Monoclinic Sr2Ni2As2N from first principles

The starting structure is a calculated one from the Alexandria database (agm004545341).

Our DFT code relaxed the cell in r2SCAN, with our DFT code's soft PAW datasets, plane waves to 500 eV, Gaussian smearing of 0.1 eV. That geometry also served for the hybrid HSE06 (our DFT code). A copy was also relaxed with PBEsol (our DFT code) and the machine-learned potential PET-OMat-S.

Computing times, on virtual CPUs of a shared AMD EPYC server
Method | k-points | One run
r2SCAN (our DFT code) | 10×10×10 | 98 s on 2 CPUs
r2SCAN (VASP) | 10×10×10 | not given
PBEsol (our DFT code) | 10×10×10 | 1.8 min on 1 CPU
r2SCAN+rVV10 (our DFT code) | 10×10×10 | 62 s on 2 CPUs
HSE06 (our DFT code) | 10×10×10 | 3.2 min on 16 CPUs
HSEsol (our DFT code) | 10×10×10 | 2 min on 16 CPUs
PET-OMat-S | n/a | under 1 s on 1 CPU
PBEsol+DMFT (w2dynamics) | 10×10×10 | not given
One run is the wall time to compute the 7-atom cell from scratch, at fixed geometry with those k-points, plus any analysis of its bands, orbitals and charges, which differs between methods. DMFT's k-points and times are for primitive cells, which can have fewer atoms, and one run covers its bands and all the iterations of its loop.

The properties listed below are for a state with no moment on Ni. HSE06 tends to make a metal's bands too wide and its moments too large, so a GGA is often nearer to measurement. The density of states is a broadened average over interpolated bands, and can be 20% or more from the value at the Fermi level itself.

Monoclinic, C2/m (No. 12), with a = 11.599 Å, b = 3.969 Å, c = 7.050 Å, β = 125.5°
N 2a (0, 0, 0)
Ni 4i (0.1781, 0, 0.080)
As 4i (0.1906, 0, 0.754)
Sr 4i (0.5524, 0, 0.294)

Formation energy (eV/atom): r2SCAN gives −0.773, PBEsol gives −0.714, PET-OMat-S gives −0.671
Volume per atom (Å³): r2SCAN gives 18.87, PBEsol gives 18.24, PET-OMat-S gives 19.17
Bulk modulus (GPa): PBEsol gives 68, PET-OMat-S gives 60
Density of states at E_F (states/eV per atom): r2SCAN gives 0.57, HSE06 gives 0.41, PBEsol gives 0.59
Shear modulus (GPa): PBEsol gives 34, PET-OMat-S gives 29
Debye temperature from elasticity (K): PBEsol gives 304, PET-OMat-S gives 280
Highest phonon at Γ (cm⁻¹): PBEsol gives 765, PET-OMat-S gives 741

It has no band gap in r2SCAN. It has none in HSE06 or HSEsol either. Dynamical mean-field theory (PBEsol+DMFT in w2dynamics; U = 8.9 eV and J = 0.93 eV on Ni d; a static U of 2 eV on As p and 6 eV on N p) describes the paramagnet at 600 K. Such results depend on U and J, and some true Mott insulators stay metals. The paramagnet is a Fermi liquid. It has a mass enhancement of 1.2 and no large unscreened d moment.

At 0 K, PBEsol finds no imaginary vibration at the zone centre.